Crystal record: Ti3Ni3GeSi2 (Imm2)

Ti3Ni3GeSi2 was built from Ti3Pt3GeSi2 (Imm2; itself made from TiPtSi by substitution) by replacing Pt by Ni.

VASP relaxed the cell in r2SCAN, with PBE PAW potentials (Si, Ti_sv, Ni, Ge_d), a 500 eV cutoff, Gaussian smearing of 0.02 eV. That geometry also served for the hybrid HSE06 (VASP). A copy was also relaxed with PBEsol (VASP).

Computing times, on virtual CPUs of a shared Intel Xeon server
Method | k-points | One run
r2SCAN (VASP) | 7×7×7 | 3.3 min on 6 CPUs
PBEsol (VASP) | 7×7×7 | 2.7 min on 2 CPUs
HSE06 (VASP) | 4×4×4 | 19 min on 16 CPUs
RPA@r2SCAN (VASP) | n/a | 2.7 h on 16 CPUs
One run is the wall time to compute the 9-atom cell from scratch, at fixed geometry with those k-points, plus any analysis of its bands, orbitals and charges, which differs between methods. The RPA's time for a cell covers about twenty starts of its program, on the primitive cell and several k-meshes, which count as one run.

The properties listed below are for a state with no moment on Ni. Optical values are for the mean permittivity over polarisations, from direct transitions, broadened by 0.1 eV or more, and lack excitons, local fields and phonons. They have a k-mesh of their own (10×10×10), which can leave them a few per cent off. For HSE06 they come from the transitions of r2SCAN, all moved by the difference between the direct gaps, which can jump by a few tenths of an eV where that gap changes its k-point or its bands. The onset of absorption is not the band gap. In tests on known crystals, it was typically 23% too low in PBEsol and 8% too low in r2SCAN, but 9% too high with the hybrid HSE06.

{"space_group": "Imm2 (No. 44)", "abc_angstrom": [3.937, 11.814, 5.569], "angles": [90, 90, 90], "sites": [["Si", "4d", 0, 0.1668, 0.0005], ["Ti", "4d", 0, 0.1673, 0.501], ["Ti", "2b", 0, 0.5, 0.498], ["Ge", "2b", 0.5, 0, 0.4992], ["Ni", "4d", 0, 0.3306, 0.2539], ["Ni", "2a", 0, 0, 0.2418]]}

Property | r2SCAN | HSE06 | PBEsol
Band gap (eV) | 0.81 | 0.96 | 0.72
Formation energy (eV/atom) | −0.798 | n/a | −0.795
Volume per atom (Å³) | 14.39 | n/a | 14.18
Onset of strong absorption (10 per μm), in eV | 1.59 | 1.80 | 1.43
Reflectance at 589 nm (%) | 53.9 | 56.0 | 58.0
Refractive index at 589 nm | 5.17 | 5.77 | 5.34

In r2SCAN the gap is indirect; the valence edge is mainly Ti d; the conduction edge is mainly Ni d and Ti d.

At 0 K, the machine-learned potential SevenNet-0 finds no imaginary vibration in a supercell of 72 atoms. The RPA's numerical error is about 5 meV per atom in a crystal with a clear gap and 15 in one without, or at times three times that, so it doesn't resolve smaller differences. Its formation energies count from magnetic elements whose own energies can be 0.1 to 0.2 eV per atom off. In RPA@r2SCAN (VASP), at the r2SCAN geometry, this crystal's formation energy from the elements is −0.699 eV/atom.